Relaxed structures: HfZrTi2N4

In HfZrTi2N4, one Ti atom in 8 was replaced by V, Mo or Bi. All runs used one cell of 32 atoms, in which the atoms and the lattice relaxed.

HfZrTi2N4 (P-1), relaxed in r2SCAN:
{"group": "P-1", "cell": {"a": 3.124, "b": 5.367, "c": 5.42, "alpha": 99.72, "beta": 90.01, "gamma": 106.88}, "sites": [["Hf", "1a", 0, 0, 0], ["N", "2i", 0.1321, 0.264, 0.3724], ["N", "2i", 0.37, 0.7401, 0.1186], ["Ti", "2i", 0.2494, 0.499, 0.748], ["Zr", "1f", 0.5, 0, 0.5]]}

HfZrTi2N4 (P-1), relaxed in PBEsol:
{"group": "P-1", "cell": {"a": 3.102, "b": 5.334, "c": 5.378, "alpha": 99.7, "beta": 90.0, "gamma": 106.86}, "sites": [["Hf", "1a", 0, 0, 0], ["N", "2i", 0.1328, 0.2655, 0.3734], ["N", "2i", 0.369, 0.7379, 0.1189], ["Ti", "2i", 0.2494, 0.4989, 0.7485], ["Zr", "1f", 0.5, 0, 0.5]]}

V substituting for Ti in HfZrTi2N4 (P-1), 1 in 8, relaxed in r2SCAN:
32
Lattice="4.1744 -1.562 5.3222 5.1173 4.6839 -0.0128 -6.0618 1.5624 5.3479" pbc="T T T"
N 3.677 3.118 0.634
Ti 2.304 1.553 1.353
N 1.003 0.003 1.952
N 1.002 3.124 1.978
Zr -0.438 1.55 2.696
Zr 4.685 3.148 2.664
N 3.181 1.575 3.329
N 3.178 4.681 3.338
V 1.805 -0.01 3.951
Ti -3.271 1.562 3.993
Ti 1.847 3.104 3.981
N 0.508 1.568 4.717
N 5.615 3.105 4.698
N 0.499 4.688 4.703
Hf 4.154 -1.554 5.306
Hf -0.924 -0.003 5.329
Hf 4.15 1.548 5.319
Hf -0.949 3.13 5.335
N 2.732 -0.001 5.97
N -2.383 1.561 5.974
N 2.733 3.131 5.958
Ti 1.38 1.56 6.667
Ti 6.508 3.133 6.654
Ti 1.382 4.685 6.692
N 0.051 0 7.321
N 0.051 3.12 7.32
Zr -1.425 1.563 8.009
Zr 3.712 3.11 7.987
N 2.231 1.558 8.669
N 2.231 4.679 8.669
Ti 0.896 3.146 9.317
N -0.446 1.566 10.037

V substituting for Ti in HfZrTi2N4 (P-1), 1 in 8, relaxed in PBEsol:
32
Lattice="4.1537 -1.5504 5.2811 5.0881 4.6487 -0.0098 -6.0243 1.5507 5.3007" pbc="T T T"
N 3.645 3.095 0.63
Ti 2.298 1.542 1.338
N 1.003 0 1.959
N 1.002 3.101 1.97
Zr 4.647 3.113 2.642
Zr -0.446 1.542 2.664
N 3.152 1.556 3.304
N 3.156 4.647 3.306
V 1.816 -0.005 3.929
Ti -3.25 1.55 3.962
Ti 1.839 3.089 3.951
N 0.52 1.549 4.666
N 5.602 3.092 4.655
N 0.511 4.652 4.663
Hf 4.14 -1.544 5.269
Hf -0.922 -0.002 5.287
Hf 4.136 1.541 5.279
Hf -0.938 3.104 5.291
N 2.706 0.001 5.914
N -2.379 1.549 5.925
N 2.708 3.105 5.911
Ti 1.377 1.551 6.61
Ti 6.475 3.106 6.602
Ti 1.38 4.649 6.634
N 0.064 0.001 7.265
N 0.064 3.097 7.266
Zr -1.411 1.552 7.942
Zr 3.69 3.093 7.924
N 2.216 1.547 8.594
N 2.211 4.65 8.6
Ti 0.898 3.112 9.245
N -0.427 1.553 9.953

Mo substituting for Ti in HfZrTi2N4 (P-1), 1 in 8, relaxed in r2SCAN:
32
Lattice="4.168 -1.5694 5.3396 5.1144 4.6977 -0.0191 -6.066 1.5682 5.3755" pbc="T T T"
N 3.678 3.131 0.642
Ti 2.298 1.576 1.333
N 0.994 0.007 1.885
N 0.999 3.125 1.981
Zr -0.424 1.551 2.718
Zr 4.708 3.169 2.676
N 3.2 1.615 3.318
N 3.18 4.694 3.351
Mo 1.764 -0.001 3.956
Ti -3.277 1.568 4.008
Ti 1.838 3.121 3.994
N 5.587 3.069 4.742
N 0.492 4.703 4.72
N 0.482 1.617 4.773
Hf -0.922 -0.002 5.347
Hf 4.132 1.55 5.341
Hf -0.97 3.146 5.359
N 2.727 -0.007 6.024
N -2.385 1.561 6.001
N 2.728 3.142 5.981
Ti 1.366 1.578 6.726
Ti 6.496 3.12 6.705
Ti 1.379 4.687 6.705
N 0.04 -0.001 7.349
N 0.04 3.131 7.345
Zr -1.425 1.57 8.043
Zr 3.719 3.104 8.01
N 2.227 1.557 8.704
N 2.238 4.659 8.673
Ti 0.878 3.137 9.344
N -0.463 1.569 10.079
Hf 3.186 4.699 10.66

Mo substituting for Ti in HfZrTi2N4 (P-1), 1 in 8, relaxed in PBEsol:
32
Lattice="4.1528 -1.5574 5.2974 5.0894 4.6635 -0.0135 -6.0298 1.5558 5.3218" pbc="T T T"
N 3.647 3.108 0.635
Ti 2.293 1.557 1.327
N 0.992 0.004 1.901
N 1.002 3.105 1.974
Zr 4.665 3.134 2.65
Zr -0.439 1.547 2.683
N 3.177 1.6 3.293
N 3.16 4.661 3.319
Mo 1.801 0 3.935
Ti -3.255 1.555 3.974
Ti 1.835 3.106 3.962
N 0.498 1.591 4.712
N 5.582 3.063 4.691
N 0.507 4.666 4.678
Hf -0.925 -0.003 5.304
Hf 4.128 1.541 5.299
Hf -0.953 3.12 5.312
N -2.381 1.55 5.948
N 2.706 3.115 5.929
N 2.708 -0.005 5.97
Ti 6.474 3.101 6.646
Ti 1.371 1.565 6.655
Ti 1.381 4.655 6.652
N 0.056 0.001 7.288
N 0.056 3.107 7.289
Zr 3.7 3.089 7.944
Zr -1.412 1.557 7.971
N 2.216 1.548 8.626
N 2.228 4.625 8.602
Ti 0.889 3.106 9.268
N -0.436 1.557 9.988
Hf 3.191 4.665 10.576

Bi substituting for Ti in HfZrTi2N4 (P-1), 1 in 8, relaxed in r2SCAN:
32
Lattice="4.2572 -1.5813 5.3991 5.2201 4.7638 -0.0074 -6.1768 1.5879 5.4228" pbc="T T T"
N 3.749 3.214 0.634
Ti 2.357 1.655 1.249
N 0.972 0.019 1.86
N 1.017 3.127 2.02
Zr -0.53 1.614 2.746
Zr 4.744 3.177 2.66
N 3.346 1.689 3.362
N 3.273 4.769 3.399
Bi 1.875 0.009 4.05
Ti 1.908 3.293 4.021
Ti -3.327 1.583 4.053
N 5.623 3.086 4.806
N 0.508 4.755 4.766
N 0.407 1.685 4.859
Hf -1.009 3.204 5.424
Hf 4.186 4.763 5.42
Hf -0.918 6.323 5.37
Hf 4.26 1.597 5.453
N -2.42 1.595 6.071
N 2.796 3.161 6.058
N 2.872 -0.024 6.166
Ti 1.422 4.665 6.708
Ti 1.367 1.69 6.847
Ti 6.632 3.109 6.865
N 0.058 0.001 7.408
N 0.043 3.213 7.418
Zr -1.353 1.611 8.106
Zr 3.845 3.149 8.101
N 2.376 4.678 8.711
N 2.296 1.603 8.81
Ti 0.912 3.07 9.444
N -0.474 1.592 10.172

Bi substituting for Ti in HfZrTi2N4 (P-1), 1 in 8, relaxed in PBEsol:
32
Lattice="4.2273 -1.5679 5.3631 5.1815 4.7249 -0.0055 -6.1308 1.5766 5.3853" pbc="T T T"
N 3.707 3.189 0.63
Ti 2.345 1.634 1.245
N 0.982 0.024 1.842
N 1.02 3.106 2.013
Zr 4.707 3.161 2.64
Zr -0.514 1.599 2.735
N 3.312 1.679 3.33
N 3.234 4.733 3.377
Bi 1.857 0.007 4.018
Ti -3.304 1.574 4.028
Ti 1.896 3.253 4.011
N 0.513 4.72 4.724
N 0.425 1.682 4.834
N 5.596 3.054 4.78
Hf 4.228 1.573 5.413
Hf -0.999 3.185 5.391
Hf 4.163 4.722 5.385
N -2.413 1.584 6.029
N 2.766 3.134 6.018
N 2.823 -0.023 6.14
Ti 1.417 4.65 6.654
Ti 1.369 1.657 6.799
Ti 6.592 3.096 6.813
N 0.063 0.001 7.367
N 0.055 3.184 7.376
Zr 3.81 3.122 8.042
Zr -1.355 1.598 8.05
N 2.35 4.636 8.641
N 2.273 1.589 8.751
Ti 0.907 3.059 9.386
N -0.453 1.577 10.096
Hf 3.306 4.706 10.695
